Li2MnNiO3 (P212121)

The starting structure is that of Na2Mn2O3 (P212121), with the Mn on one of its sites replaced by Ni, and Na replaced by Li.

VASP relaxed the atoms and the lattice in PBE+U, with PBE PAW potentials (Li_sv, O, Mn_pv, Ni_pv), a 520 eV cutoff, Gaussian smearing of 0.05 eV, U = 3.9 eV on Mn d, U = 6.2 eV on Ni d and 4×4×3 k-points along the computed cell's own vectors. r2SCAN was run once at that geometry, with no U, from the same starting spins. The spins are collinear and spin–orbit coupling is left out, so no moment has an orbital part. An atom's moment is the part within a sphere round it, so the atoms' moments needn't add up to the cell's. In a test, such moments on V to Ni lay typically 0.2 to 0.4 μB from measured ordered moments. In a test, a search of spin orders like the one below ended with antiparallel spins for three in four known antiferromagnets, and with parallel ones for seven in eight ferromagnets.

Computing times, on virtual CPUs of a shared server
Method | k-points | Work | Runs | Total CPU time
PBE+U (VASP) | 4×4×3 | 1 cell of 28 atoms, relaxed | 9 | 11 h
r2SCAN (VASP) | 4×4×3 | 1 cell of 28 atoms, fixed geometry | 1 | 75 min
A total includes any relaxation, mostly from another method's geometry, and further runs for band edges, spin states, other properties or references, whose cells and meshes can differ.

The PBE+U formation energy is against the pure elements, each relaxed by the same method but with no U on Mn or Ni. It includes the fitted corrections of Wang et al. (2021) that the Materials Project uses: −0.687 eV for each O, −1.668 eV for each Mn and −2.541 eV for each Ni. In a test on known compounds, such values lay typically 0.05 eV per atom from measured enthalpies, and over 0.18 in one case of ten. It doesn't show whether the crystal is stable against other compounds.

The crystal is orthorhombic (P212121). Its 28-atom cell in fractional coordinates:
a, b, c = 6, 5.97, 8.452 Å; α, β, γ = 90°, 90°, 90°
Li 0.2252 0.2539 0.2337
Li 0.2748 0.7461 0.7337
Li 0.0022 0.5311 0.4882
Li 0.4978 0.4689 0.9882
Li 0.7252 0.2461 0.7663
Li 0.7748 0.7539 0.2663
Li 0.9978 0.0311 0.0118
Li 0.5022 0.9689 0.5118
O 0.0025 0.777 0.8654
O 0.5025 0.723 0.1346
O 0.4975 0.223 0.3654
O 0.9975 0.277 0.6346
O 0.4961 0.4941 0.7472
O 0.0039 0.5059 0.2472
O 0.9961 0.0059 0.2528
O 0.7512 0.7477 0.5065
O 0.2488 0.2477 0.9935
O 0.2512 0.7523 0.4935
O 0.5039 0.9941 0.7528
O 0.7488 0.2523 0.0065
Mn 0.5007 0.5048 0.4973
Mn 0.4993 0.0048 0.0027
Mn 0.9993 0.4952 0.9973
Mn 0.0007 0.9952 0.5027
Ni 0.2319 0.7598 0.2553
Ni 0.7319 0.7402 0.7447
Ni 0.2681 0.2402 0.7553
Ni 0.7681 0.2598 0.2447

Spin moments in μB, in the same order of atoms:
PBE+U: 0.00 0.00 0.00 0.00 0.00 0.00 0.00 0.00 −0.04 0.04 −0.04 0.04 0.04 0.04 −0.04 −0.04 0.04 0.04 −0.04 −0.04 4.49 −4.49 4.49 −4.49 1.74 −1.74 1.74 −1.74
r2SCAN: 0.00 0.00 0.00 0.00 0.00 0.00 0.00 0.00 −0.05 0.05 −0.05 0.05 0.07 0.07 −0.07 −0.07 0.07 0.07 −0.07 −0.07 4.33 −4.33 4.33 −4.33 1.55 −1.55 1.55 −1.55

Property | Method and value
Net spin moment of the 28-atom cell | PBE+U gives 0.00 μB, r2SCAN gives 0.00 μB
Formation energy | PBE+U gives −1.741 eV/atom
Volume | PBE+U gives 10.81 Å³ per atom

In PBE+U the state given has antiparallel spins that cancel, and a gap at the computed k-points. Its spins started with sizes of 5 μB on Mn and 3 μB on Ni. The crystal was first relaxed from a start with parallel spins, and two other patterns of signs were then tried at that geometry. The lower lay 50 meV per atom of Mn or Ni below the first state, so it was relaxed in its turn and is the one given. The first had parallel spins, with a net moment of 28.00 μB for this cell. An order that wasn't tried may lie lower. The relaxation kept the symmetry of the atoms and their starting spins. Any distortions of under 0.02 Å were then averaged out.